Relaxed structures: Mn2P

Shear strain was applied to Mn2P between [001] and [110]. The strain is the decrease of the right angle between them, in hundredths of a radian. Only the atoms relaxed in the strained cells.

Mn2P (I4/mcm), relaxed in optB86b-vdW (VASP):
{"group": "I4/mcm", "cell": {"a": 5.157, "c": 4.845}, "sites": [["Mn", "8h", 0.1632, 0.3368, 0.5], ["P", "4a", 0, 0, 0.25]]}

Mn2P (I4/mcm), relaxed in MS-PBEl (VASP):
{"group": "I4/mcm", "cell": {"a": 5.13, "c": 4.823}, "sites": [["Mn", "8h", 0.167, 0.333, 0.5], ["P", "4a", 0, 0, 0.25]]}

Mn2P (I4/mcm), relaxed in LDA (CP2K):
{"group": "I4/mcm", "cell": {"a": 5.087, "c": 4.736}, "sites": [["Mn", "8h", 0.1619, 0.3381, 0.5], ["P", "4a", 0, 0, 0.25]]}

Mn2P (I4/mcm), +1.2% shear strain between [001] and [110], relaxed in r2SCAN (our DFT code):
{"group": "C2/m", "cell": {"a": 4.807, "b": 7.268, "c": 4.333, "beta": 123.0}, "sites": [["Mn", "4h", 0, 0.165, 0.5], ["Mn", "4i", 0.1664, 0.5, 0.8302], ["P", "4g", 0, 0.2507, 0]]}

Mn2P (I4/mcm), +1.2% shear strain between [001] and [110], relaxed in PBEsol (our DFT code):
{"group": "C2/m", "cell": {"a": 4.776, "b": 7.269, "c": 4.325, "beta": 122.83}, "sites": [["Mn", "4h", 0, 0.1634, 0.5], ["Mn", "4i", 0.1649, 0.5, 0.8269], ["P", "4g", 0, 0.2508, 0]]}

Mn2P (I4/mcm), +1.2% shear strain between [001] and [110], relaxed in optB86b-vdW (VASP):
{"group": "C2/m", "cell": {"a": 4.844, "b": 7.294, "c": 4.354, "beta": 123.11}, "sites": [["Mn", "4h", 0, 0.1631, 0.5], ["Mn", "4i", 0.1646, 0.5, 0.8264], ["P", "4g", 0, 0.2508, 0]]}

Mn2P (I4/mcm), +1.2% shear strain between [001] and [110], relaxed in MS-PBEl (VASP):
{"group": "C2/m", "cell": {"a": 4.823, "b": 7.254, "c": 4.332, "beta": 123.14}, "sites": [["Mn", "4h", 0, 0.167, 0.5], ["Mn", "4i", 0.1677, 0.5, 0.8339], ["P", "4g", 0, 0.2505, 0]]}

Mn2P (I4/mcm), +1.2% shear strain between [001] and [110], relaxed in HSE06 (our DFT code):
{"group": "C2/m", "cell": {"a": 4.82, "b": 7.186, "c": 4.302, "beta": 123.38}, "sites": [["Mn", "4h", 0, 0.1639, 0.5], ["Mn", "4i", 0.1741, 0.5, 0.8454], ["P", "4g", 0, 0.2508, 0]]}

Mn2P (I4/mcm), +2.4% shear strain between [001] and [110], relaxed in r2SCAN (our DFT code):
{"group": "C2/m", "cell": {"a": 4.807, "b": 7.268, "c": 4.309, "beta": 122.52}, "sites": [["Mn", "4h", 0, 0.1649, 0.5], ["Mn", "4i", 0.1679, 0.5, 0.8304], ["P", "4g", 0, 0.2515, 0]]}

Mn2P (I4/mcm), +2.4% shear strain between [001] and [110], relaxed in PBEsol (our DFT code):
{"group": "C2/m", "cell": {"a": 4.776, "b": 7.269, "c": 4.301, "beta": 122.34}, "sites": [["Mn", "4h", 0, 0.1633, 0.5], ["Mn", "4i", 0.1665, 0.5, 0.8271], ["P", "4g", 0, 0.2515, 0]]}

Mn2P (I4/mcm), +2.4% shear strain between [001] and [110], relaxed in optB86b-vdW (VASP):
{"group": "C2/m", "cell": {"a": 4.845, "b": 7.294, "c": 4.33, "beta": 122.63}, "sites": [["Mn", "4h", 0, 0.163, 0.5], ["Mn", "4i", 0.1661, 0.5, 0.8266], ["P", "4g", 0, 0.2516, 0]]}

Mn2P (I4/mcm), +2.4% shear strain between [001] and [110], relaxed in MS-PBEl (VASP):
{"group": "C2/m", "cell": {"a": 4.823, "b": 7.254, "c": 4.307, "beta": 122.66}, "sites": [["Mn", "4h", 0, 0.1668, 0.5], ["Mn", "4i", 0.1682, 0.5, 0.8341], ["P", "4g", 0, 0.2509, 0]]}

Mn2P (I4/mcm), +2.4% shear strain between [001] and [110], relaxed in HSE06 (our DFT code):
{"group": "C2/m", "cell": {"a": 4.82, "b": 7.186, "c": 4.278, "beta": 122.9}, "sites": [["Mn", "4h", 0, 0.1639, 0.5], ["Mn", "4i", 0.1752, 0.5, 0.8454], ["P", "4g", 0, 0.2515, 0]]}

Mn2P (I4/mcm), +3.6% shear strain between [001] and [110], relaxed in r2SCAN (our DFT code):
{"group": "C2/m", "cell": {"a": 4.807, "b": 7.268, "c": 4.285, "beta": 122.04}, "sites": [["Mn", "4h", 0, 0.1646, 0.5], ["Mn", "4i", 0.1696, 0.5, 0.8308], ["P", "4g", 0, 0.2523, 0]]}

Mn2P (I4/mcm), +3.6% shear strain between [001] and [110], relaxed in PBEsol (our DFT code):
{"group": "C2/m", "cell": {"a": 4.777, "b": 7.269, "c": 4.277, "beta": 121.86}, "sites": [["Mn", "4h", 0, 0.1631, 0.5], ["Mn", "4i", 0.1682, 0.5, 0.8274], ["P", "4g", 0, 0.2523, 0]]}

Mn2P (I4/mcm), +3.6% shear strain between [001] and [110], relaxed in optB86b-vdW (VASP):
{"group": "C2/m", "cell": {"a": 4.845, "b": 7.294, "c": 4.305, "beta": 122.15}, "sites": [["Mn", "4h", 0, 0.1628, 0.5], ["Mn", "4i", 0.1678, 0.5, 0.8269], ["P", "4g", 0, 0.2524, 0]]}

Mn2P (I4/mcm), +3.6% shear strain between [001] and [110], relaxed in MS-PBEl (VASP):
{"group": "C2/m", "cell": {"a": 4.824, "b": 7.254, "c": 4.283, "beta": 122.18}, "sites": [["Mn", "4h", 0, 0.1666, 0.5], ["Mn", "4i", 0.1696, 0.5, 0.8349], ["P", "4g", 0, 0.2516, 0]]}

Mn2P (I4/mcm), +3.6% shear strain between [001] and [110], relaxed in HSE06 (our DFT code):
{"group": "C2/m", "cell": {"a": 4.821, "b": 7.186, "c": 4.254, "beta": 122.42}, "sites": [["Mn", "4h", 0, 0.164, 0.5], ["Mn", "4i", 0.1766, 0.5, 0.8455], ["P", "4g", 0, 0.2523, 0]]}

Mn2P (I4/mcm), +3.6% shear strain between [001] and [110], relaxed in LDA (CP2K):
{"group": "C2/m", "cell": {"a": 4.737, "b": 7.194, "c": 4.236, "beta": 121.91}, "sites": [["Mn", "4h", 0, 0.1617, 0.5], ["Mn", "4i", 0.1664, 0.5, 0.8243], ["P", "4g", 0, 0.2523, 0]]}
